Crystal record: TaTi4Al5 (P4/mmm)

This crystal was modelled from TaNi4Al5 (P4/mmm) by replacing Ni by Ti.

Structure relaxed by r2SCAN in our DFT code. Relaxed separately: PBEsol (our DFT code).

Computing times, on virtual CPUs of a shared AMD EPYC server
Method | k-points | One run
r2SCAN (our DFT code) | 11×11×2 | 36 s on 1 CPU
PBEsol (our DFT code) | 11×11×2 | 21 s on 1 CPU
r2SCAN+rVV10 (VASP) | 11×11×2 | not given
mBEEF (VASP) | 11×11×2 | not given
HSE06 (our DFT code) | 10×10×2 | 42 s on 4 CPUs
HISS+SOC (our DFT code) | 10×10×2 | 2.8 min on 16 CPUs
One run is the wall time to compute the 10-atom cell from scratch, at fixed geometry with those k-points, plus any analysis of its bands, orbitals and charges, which differs between methods.

The cell's proportions changed by 35% as it relaxed. The resistivity is only the part that phonons cause in a perfect, ordered crystal, by the Boltzmann equation with harmonic phonons and no thermal expansion. In tests, half of 74 compounds measured 1.1 to 2 times r2SCAN's value, or 1.2 to 2.1 times PBEsol's, in part from their defects. A quarter measured more, carbides often several times as much, and a few about a third less than was computed. Spin-orbit coupling is left out, and can matter with Ta: in tests with Ta, W, Re, Ir and Pt, leaving it out put the resistivity 4 to 36% low. The mean over directions is the inverse of the mean conductivity, and is near a polycrystal's value.

{"space_group": "P4/mmm (No. 123)", "abc_angstrom": [2.812, 2.812, 20.431], "angles": [90, 90, 90], "sites": [["Al", "1d", 0.5, 0.5, 0.5], ["Al", "2h", 0.5, 0.5, 0.1022], ["Al", "2h", 0.5, 0.5, 0.3014], ["Ti", "2g", 0, 0, 0.2025], ["Ti", "2g", 0, 0, 0.4006], ["Ta", "1a", 0, 0, 0]]}

Method | Formation energy (eV/atom) | Volume per atom (Å³) | Resistivity from phonons at 300 K (mean over directions), in μΩ cm | Bulk modulus (GPa)
r2SCAN | −0.422 | 16.16 | 19.2 | n/a
PBEsol | −0.378 | 15.89 | 21.6 | 129

It has no band gap in r2SCAN, and the states at the Fermi level are mainly Ti d. It has none in HSE06 or HISS+SOC either.

At 0 K, r2SCAN finds no imaginary vibration in a supercell of 500 atoms.